Trigonal Pb5MgSeTe5 from first principles

This crystal was built from Pb5ZnSeTe5 (P3m1; itself made from PbTe by substitution) by replacing Zn by Mg.

How was it computed?
Structure relaxed by HSE06 in the program VASP. Relaxed separately: r2SCAN (VASP) and the machine-learned potential PET-OMAD-S.

Computing times, on virtual CPUs of a shared Intel Xeon server
Method | k-points | One run
HSE06 (VASP) | 4×4×1 | not given
r2SCAN (VASP) | 7×7×1 | not given
TASK (GPAW) | 7×7×1 | 8.2 min on 2 CPUs
LAK (VASP) | 7×7×1 | not given
TPSSh (VASP) | 4×4×1 | not given
PET-OMAD-S | n/a | under 1 s on 1 CPU
One run is the wall time to compute the 12-atom cell from scratch, at fixed geometry with those k-points, plus any analysis of its bands, orbitals and charges, which differs between methods. Semilocal runs correct the energies, forces and stresses of HSE06 (VASP) for a coarse k-mesh, and a single run's time leaves them out.

Spin-orbit coupling is left out of the properties listed below, though the crystal holds Pb and Te. The HSE06 k-mesh is coarse, which can put its gap about 0.05 eV off.

Where are the atoms?
The crystal is trigonal (P3m1). Its primitive cell in extended XYZ format, in Å:
12
Lattice="4.4848 0 0 -2.2424 3.884 0 0 0 22.1522" pbc="T T T"
Mg 0 0 16.821
Se 2.242 1.295 18.115
Te 0 0 21.835
Te 0 2.589 3.552
Te 2.242 1.295 7.417
Te 0 0 11.281
Te 0 2.589 15.178
Pb 2.242 1.295 1.664
Pb 0 0 5.532
Pb 0 2.589 9.397
Pb 2.242 1.295 13.253
Pb 0 2.589 19.943

Mg has 3 Se at 2.89 and 3 Te at 3.07 Å.

What does the calculation predict?
Property | HSE06 | r2SCAN | PET-OMAD-S
Band gap (eV) | 0.96 | 0.86 | n/a
Formation energy (eV/atom) | −0.564 | −0.606 | −0.472
Volume per atom (Å³) | 32.16 | 32.46 | 31.22
Bulk modulus (GPa) | n/a | n/a | 41
Harmonic-mean electron mass (m_e) | 0.224 | 0.247 | n/a
Harmonic-mean hole mass (m_e) | 0.14 | 0.15 | n/a

In HSE06 the gap is indirect. The tight-binding model GFN1-xTB disagrees on the bulk modulus, giving 76 GPa. TASK in the program GPAW disagrees on the band gap, giving 1.41 eV.

What is known of its stability?
At 0 K, PET-OMAD-S finds no imaginary vibration in a supercell of 48 atoms.